Relaxed structures: Ti3TaRu2

In Ti3TaRu2, one Ta atom in 4 was replaced by Zr, Nb or Mo. All runs used one cell of 24 atoms, in which the atoms and the lattice relaxed.

Ti3TaRu2 (P4/mmm), relaxed in PBEsol:
{"group": "P4/mmm", "cell": {"a": 3.051, "c": 9.695}, "sites": [["Ru", "2h", 0.5, 0.5, 0.1575], ["Ta", "1d", 0.5, 0.5, 0.5], ["Ti", "1a", 0, 0, 0], ["Ti", "2g", 0, 0, 0.3128]]}

Ti3TaRu2 (P4/mmm), relaxed in r2SCAN+SOC:
{"group": "P4/mmm", "cell": {"a": 3.071, "c": 9.796}, "sites": [["Ru", "2h", 0.5, 0.5, 0.1568], ["Ta", "1d", 0.5, 0.5, 0.5], ["Ti", "1a", 0, 0, 0], ["Ti", "2g", 0, 0, 0.3114]]}

Ti3TaRu2 (P4/mmm), relaxed in HSE06:
{"group": "P4/mmm", "cell": {"a": 3.055, "c": 9.854}, "sites": [["Ru", "2h", 0.5, 0.5, 0.1552], ["Ta", "1d", 0.5, 0.5, 0.5], ["Ti", "1a", 0, 0, 0], ["Ti", "2g", 0, 0, 0.3086]]}

Ti3TaRu2 (P4/mmm), relaxed in HISS:
{"group": "P4/mmm", "cell": {"a": 3.049, "c": 9.858}, "sites": [["Ru", "2h", 0.5, 0.5, 0.1547], ["Ta", "1d", 0.5, 0.5, 0.5], ["Ti", "1a", 0, 0, 0], ["Ti", "2g", 0, 0, 0.3073]]}

Zr substituting for Ta in Ti3TaRu2 (P4/mmm), 1 in 4, relaxed in r2SCAN:
{"group": "I4/mmm", "cell": {"a": 6.145, "c": 19.81}, "sites": [["Ru", "4e", 0, 0, 0.1721], ["Ru", "4e", 0, 0, 0.3276], ["Ru", "8g", 0, 0.5, 0.1725], ["Ta", "2a", 0, 0, 0], ["Ta", "4c", 0, 0.5, 0], ["Ti", "8f", 0.25, 0.25, 0.25], ["Ti", "16m", 0.2478, 0.2478, 0.0962], ["Zr", "2b", 0, 0, 0.5]]}

Zr substituting for Ta in Ti3TaRu2 (P4/mmm), 1 in 4, relaxed in PBEsol:
{"group": "I4/mmm", "cell": {"a": 6.107, "c": 19.557}, "sites": [["Ru", "4e", 0, 0, 0.1716], ["Ru", "4e", 0, 0, 0.3281], ["Ru", "8g", 0, 0.5, 0.1719], ["Ta", "2a", 0, 0, 0], ["Ta", "4c", 0, 0.5, 0], ["Ti", "8f", 0.25, 0.25, 0.25], ["Ti", "16m", 0.2481, 0.2481, 0.0951], ["Zr", "2b", 0, 0, 0.5]]}

Zr substituting for Ta in Ti3TaRu2 (P4/mmm), 1 in 4, relaxed in r2SCAN+SOC:
{"group": "I4/mmm", "cell": {"a": 6.145, "c": 19.802}, "sites": [["Ru", "4e", 0, 0, 0.1721], ["Ru", "4e", 0, 0, 0.3276], ["Ru", "8g", 0, 0.5, 0.1725], ["Ta", "2a", 0, 0, 0], ["Ta", "4c", 0, 0.5, 0], ["Ti", "8f", 0.25, 0.25, 0.25], ["Ti", "16m", 0.2478, 0.2478, 0.0961], ["Zr", "2b", 0, 0, 0.5]]}

Zr substituting for Ta in Ti3TaRu2 (P4/mmm), 1 in 4, relaxed in HSE06:
{"group": "I4/mmm", "cell": {"a": 6.115, "c": 19.892}, "sites": [["Ru", "4e", 0, 0, 0.1728], ["Ru", "4e", 0, 0, 0.3269], ["Ru", "8g", 0, 0.5, 0.1732], ["Ta", "2a", 0, 0, 0], ["Ta", "4c", 0, 0.5, 0], ["Ti", "8f", 0.25, 0.25, 0.25], ["Ti", "16m", 0.2479, 0.2479, 0.0973], ["Zr", "2b", 0, 0, 0.5]]}

Nb substituting for Ta in Ti3TaRu2 (P4/mmm), 1 in 4, relaxed in r2SCAN:
{"group": "I4/mmm", "cell": {"a": 6.141, "c": 19.604}, "sites": [["Nb", "2b", 0, 0, 0.5], ["Ru", "4e", 0, 0, 0.1715], ["Ru", "4e", 0, 0, 0.3283], ["Ru", "8g", 0, 0.5, 0.1715], ["Ta", "2a", 0, 0, 0], ["Ta", "4c", 0, 0.5, 0], ["Ti", "8f", 0.25, 0.25, 0.25], ["Ti", "16m", 0.2497, 0.2497, 0.0944]]}

Nb substituting for Ta in Ti3TaRu2 (P4/mmm), 1 in 4, relaxed in PBEsol:
{"group": "I4/mmm", "cell": {"a": 6.102, "c": 19.388}, "sites": [["Nb", "2b", 0, 0, 0.5], ["Ru", "4e", 0, 0, 0.1711], ["Ru", "4e", 0, 0, 0.3287], ["Ru", "8g", 0, 0.5, 0.1711], ["Ta", "2a", 0, 0, 0], ["Ta", "4c", 0, 0.5, 0], ["Ti", "8f", 0.25, 0.25, 0.25], ["Ti", "16m", 0.2499, 0.2499, 0.0936]]}

Nb substituting for Ta in Ti3TaRu2 (P4/mmm), 1 in 4, relaxed in r2SCAN+SOC:
{"group": "I4/mmm", "cell": {"a": 6.142, "c": 19.595}, "sites": [["Nb", "2b", 0, 0, 0.5], ["Ru", "4e", 0, 0, 0.1715], ["Ru", "4e", 0, 0, 0.3283], ["Ru", "8g", 0, 0.5, 0.1715], ["Ta", "2a", 0, 0, 0], ["Ta", "4c", 0, 0.5, 0], ["Ti", "8f", 0.25, 0.25, 0.25], ["Ti", "16m", 0.2497, 0.2497, 0.0943]]}

Nb substituting for Ta in Ti3TaRu2 (P4/mmm), 1 in 4, relaxed in HSE06:
{"group": "I4/mmm", "cell": {"a": 6.11, "c": 19.71}, "sites": [["Nb", "2b", 0, 0, 0.5], ["Ru", "4e", 0, 0, 0.1723], ["Ru", "4e", 0, 0, 0.3276], ["Ru", "8g", 0, 0.5, 0.1723], ["Ta", "2a", 0, 0, 0], ["Ta", "4c", 0, 0.5, 0], ["Ti", "8f", 0.25, 0.25, 0.25], ["Ti", "16m", 0.2492, 0.2492, 0.0958]]}

Mo substituting for Ta in Ti3TaRu2 (P4/mmm), 1 in 4, relaxed in r2SCAN:
{"group": "I4/mmm", "cell": {"a": 6.144, "c": 19.411}, "sites": [["Mo", "2b", 0, 0, 0.5], ["Ru", "4e", 0, 0, 0.1708], ["Ru", "4e", 0, 0, 0.3287], ["Ru", "8g", 0, 0.5, 0.1707], ["Ta", "2a", 0, 0, 0], ["Ta", "4c", 0, 0.5, 0], ["Ti", "8f", 0.25, 0.25, 0.25], ["Ti", "16m", 0.2485, 0.2485, 0.4073]]}

Mo substituting for Ta in Ti3TaRu2 (P4/mmm), 1 in 4, relaxed in PBEsol:
{"group": "I4/mmm", "cell": {"a": 6.108, "c": 19.19}, "sites": [["Mo", "2b", 0, 0, 0.5], ["Ru", "4e", 0, 0, 0.1704], ["Ru", "4e", 0, 0, 0.3292], ["Ru", "8g", 0, 0.5, 0.1703], ["Ta", "2a", 0, 0, 0], ["Ta", "4c", 0, 0.5, 0], ["Ti", "8f", 0.25, 0.25, 0.25], ["Ti", "16m", 0.2484, 0.2484, 0.4082]]}

Mo substituting for Ta in Ti3TaRu2 (P4/mmm), 1 in 4, relaxed in r2SCAN+SOC:
{"group": "I4/mmm", "cell": {"a": 6.147, "c": 19.396}, "sites": [["Mo", "2b", 0, 0, 0.5], ["Ru", "4e", 0, 0, 0.1708], ["Ru", "4e", 0, 0, 0.3288], ["Ru", "8g", 0, 0.5, 0.1707], ["Ta", "2a", 0, 0, 0], ["Ta", "4c", 0, 0.5, 0], ["Ti", "8f", 0.25, 0.25, 0.25], ["Ti", "16m", 0.2485, 0.2485, 0.4074]]}

Mo substituting for Ta in Ti3TaRu2 (P4/mmm), 1 in 4, relaxed in HSE06:
{"group": "I4/mmm", "cell": {"a": 6.118, "c": 19.46}, "sites": [["Mo", "2b", 0, 0, 0.5], ["Ru", "4e", 0, 0, 0.1715], ["Ru", "4e", 0, 0, 0.3282], ["Ru", "8g", 0, 0.5, 0.1713], ["Ta", "2a", 0, 0, 0], ["Ta", "4c", 0, 0.5, 0], ["Ti", "8f", 0.25, 0.25, 0.25], ["Ti", "16m", 0.2485, 0.2485, 0.4063]]}

Mo substituting for Ta in Ti3TaRu2 (P4/mmm), 1 in 4, relaxed in HISS:
{"group": "I4/mmm", "cell": {"a": 6.103, "c": 19.477}, "sites": [["Mo", "2b", 0, 0, 0.5], ["Ru", "4e", 0, 0, 0.1718], ["Ru", "4e", 0, 0, 0.3279], ["Ru", "8g", 0, 0.5, 0.1715], ["Ta", "2a", 0, 0, 0], ["Ta", "4c", 0, 0.5, 0], ["Ti", "8f", 0.25, 0.25, 0.25], ["Ti", "16m", 0.2488, 0.2488, 0.4056]]}
